Relaxed structures: Rb2KCoH6

One point defect at a time was put into Rb2KCoH6: H vacancy; H interstitial. The perfect cell has 40 atoms. Its lattice was held, and the atoms relaxed.

Rb2KCoH6 (Fm-3m), relaxed in r2SCAN+rVV10:
{"group": "Fm-3m", "cell": {"a": 8.295}, "sites": [["Co", "4b", 0, 0, 0.5], ["H", "24e", 0, 0, 0.3118], ["K", "4a", 0, 0, 0], ["Rb", "8c", 0.25, 0.25, 0.25]]}

A neutral H vacancy in Rb2KCoH6 (Fm-3m), 40-atom cell, spin-polarized, relaxed in r2SCAN:
{"group": "P4mm", "cell": {"a": 8.359, "c": 8.359}, "sites": [["Co", "1a", 0, 0, 0.5005], ["Co", "1b", 0.5, 0.5, 0.4942], ["Co", "2c", 0, 0.5, 0.9976], ["H", "1a", 0, 0, 0.3148], ["H", "1a", 0, 0, 0.6888], ["H", "1b", 0.5, 0.5, 0.2968], ["H", "2c", 0, 0.5, 0.1845], ["H", "2c", 0, 0.5, 0.8106], ["H", "4e", 0, 0.1869, 0.4996], ["H", "4e", 0, 0.3129, 0.9986], ["H", "4f", 0.1871, 0.5, 0.9969], ["H", "4f", 0.3115, 0.5, 0.5137], ["K", "1a", 0, 0, 0.0096], ["K", "1b", 0.5, 0.5, 0.9859], ["K", "2c", 0, 0.5, 0.4978], ["Rb", "4d", 0.2435, 0.2435, 0.7508], ["Rb", "4d", 0.2538, 0.2538, 0.2506]]}

A neutral H vacancy in Rb2KCoH6 (Fm-3m), 40-atom cell, spin-polarized, relaxed in PBEsol:
{"group": "P4mm", "cell": {"a": 8.292, "c": 8.292}, "sites": [["Co", "1a", 0, 0, 0.5008], ["Co", "1b", 0.5, 0.5, 0.4939], ["Co", "2c", 0, 0.5, 0.9979], ["H", "1a", 0, 0, 0.3144], ["H", "1a", 0, 0, 0.6893], ["H", "1b", 0.5, 0.5, 0.3017], ["H", "2c", 0, 0.5, 0.1854], ["H", "2c", 0, 0.5, 0.8104], ["H", "4e", 0, 0.1874, 0.4996], ["H", "4e", 0, 0.3124, 0.9989], ["H", "4f", 0.1876, 0.5, 0.9976], ["H", "4f", 0.3113, 0.5, 0.5104], ["K", "1a", 0, 0, 0.0086], ["K", "1b", 0.5, 0.5, 0.9895], ["K", "2c", 0, 0.5, 0.4982], ["Rb", "4d", 0.2444, 0.2444, 0.7504], ["Rb", "4d", 0.2532, 0.2532, 0.2508]]}

A neutral H vacancy in Rb2KCoH6 (Fm-3m), 40-atom cell, spin-polarized, relaxed in r2SCAN+rVV10:
{"group": "P4mm", "cell": {"a": 8.295, "c": 8.295}, "sites": [["Co", "1a", 0, 0, 0.5003], ["Co", "1b", 0.5, 0.5, 0.4951], ["Co", "2c", 0, 0.5, 0.9977], ["H", "1a", 0, 0, 0.3135], ["H", "1a", 0, 0, 0.6898], ["H", "1b", 0.5, 0.5, 0.2965], ["H", "2c", 0, 0.5, 0.1858], ["H", "2c", 0, 0.5, 0.8095], ["H", "4e", 0, 0.1881, 0.4993], ["H", "4e", 0, 0.3117, 0.9988], ["H", "4f", 0.1883, 0.5, 0.9972], ["H", "4f", 0.3104, 0.5, 0.5143], ["K", "1a", 0, 0, 0.0091], ["K", "1b", 0.5, 0.5, 0.9833], ["K", "2c", 0, 0.5, 0.4976], ["Rb", "4d", 0.2436, 0.2436, 0.7508], ["Rb", "4d", 0.2537, 0.2537, 0.2506]]}

A neutral H interstitial in Rb2KCoH6 (Fm-3m), 40-atom cell, relaxed in r2SCAN:
41
Lattice="-8.3591 0 0 0 0 8.3591 0 8.3591 0" pbc="T T T"
K -8.273 0.034 0.003
H -5.711 0.035 0.003
Co -4.152 0.035 0.003
H -2.578 0.035 0.003
H -4.158 1.601 0.003
H -8.338 2.646 0.003
Co -8.346 4.214 0.003
H -6.78 4.214 0.003
K -4.17 4.214 0.003
H -1.555 4.214 0.003
H -8.338 5.782 0.003
H -4.158 6.828 0.003
H -4.157 0.035 1.57
H -8.354 4.214 1.571
Rb -2.034 2.063 2.017
Rb -2.035 6.365 2.018
Rb -6.26 2.123 2.087
Rb -6.26 6.306 2.088
H -8.344 0.035 2.614
H -4.144 4.214 2.613
Co -8.352 0.035 4.182
H -6.784 0.035 4.182
K -4.163 0.035 4.182
H -1.561 0.035 4.182
H -0.002 1.604 4.182
H -4.25 2.66 4.182
H -2.658 3.743 4.182
K -8.265 4.214 4.182
H -5.727 4.217 4.182
Co -4.132 4.214 4.182
H -2.654 4.674 4.182
H -4.244 5.769 4.182
H -0.002 6.825 4.182
H -8.344 0.035 5.751
H -4.144 4.214 5.752
Rb -6.26 2.123 6.277
Rb -2.034 2.063 6.347
Rb -6.26 6.306 6.277
Rb -2.035 6.365 6.346
H -4.157 0.035 6.795
H -8.354 4.214 6.793

A neutral H interstitial in Rb2KCoH6 (Fm-3m), 40-atom cell, relaxed in PBEsol:
41
Lattice="-8.2921 0 0 0 0 8.2921 0 8.2921 0" pbc="T T T"
K -8.208 0.033 0.003
H -5.669 0.034 0.003
Co -4.117 0.035 0.003
H -2.551 0.034 0.003
H -4.124 1.593 0.003
H -8.264 2.621 0.003
Co -8.272 4.181 0.003
H -6.714 4.181 0.003
K -4.129 4.181 0.003
H -1.539 4.181 0.003
H -8.264 5.741 0.003
H -4.125 6.768 0.003
H -4.123 0.035 1.562
H -8.279 4.181 1.564
Rb -2.012 2.046 1.995
Rb -2.012 6.314 1.998
Rb -6.214 2.1 2.061
Rb -6.212 6.262 2.062
H -8.272 0.035 2.588
H -4.116 4.18 2.587
Co -8.279 0.035 4.149
H -6.719 0.035 4.149
K -4.119 0.036 4.149
H -1.547 0.035 4.149
H -8.287 1.597 4.149
H -4.263 2.645 4.149
H -2.667 3.648 4.149
K -8.218 4.18 4.149
H -5.658 4.186 4.149
Co -4.086 4.18 4.149
H -2.659 4.693 4.149
H -4.25 5.717 4.149
H -8.287 6.765 4.149
H -8.272 0.035 5.709
H -4.116 4.18 5.71
Rb -6.214 2.1 6.237
Rb -6.212 6.262 6.236
Rb -2.012 2.046 6.302
Rb -2.012 6.314 6.3
H -4.123 0.035 6.735
H -8.279 4.181 6.734

A neutral H interstitial in Rb2KCoH6 (Fm-3m), 40-atom cell, relaxed in r2SCAN+rVV10:
41
Lattice="-8.2946 0 0 0 0 8.2946 0 8.2946 0" pbc="T T T"
K -8.215 0.034 0.003
H -5.68 0.035 0.003
Co -4.124 0.035 0.003
H -2.552 0.034 0.003
H -4.13 1.599 0.003
H -8.274 2.617 0.003
Co -8.282 4.182 0.003
H -6.719 4.182 0.003
K -4.139 4.182 0.003
H -1.553 4.182 0.003
H -8.274 5.747 0.003
H -4.13 6.765 0.003
H -4.129 0.035 1.567
H -8.291 4.182 1.569
Rb -2.022 2.048 2.002
Rb -2.022 6.315 2.003
Rb -6.213 2.107 2.072
Rb -6.212 6.257 2.072
H -8.28 0.035 2.584
H -4.105 4.182 2.582
Co -8.289 0.035 4.15
H -6.723 0.035 4.15
K -4.131 0.034 4.15
H -1.559 0.035 4.15
H -0.005 1.602 4.15
H -4.216 2.63 4.15
H -2.624 3.705 4.15
K -8.204 4.182 4.15
H -5.685 4.188 4.15
Co -4.092 4.182 4.15
H -2.615 4.64 4.15
H -4.202 5.735 4.15
H -0.004 6.762 4.15
H -8.28 0.035 5.716
H -4.105 4.182 5.718
Rb -6.213 2.107 6.228
Rb -6.212 6.257 6.228
Rb -2.022 2.048 6.298
Rb -2.022 6.315 6.297
H -4.129 0.035 6.733
H -8.291 4.182 6.731
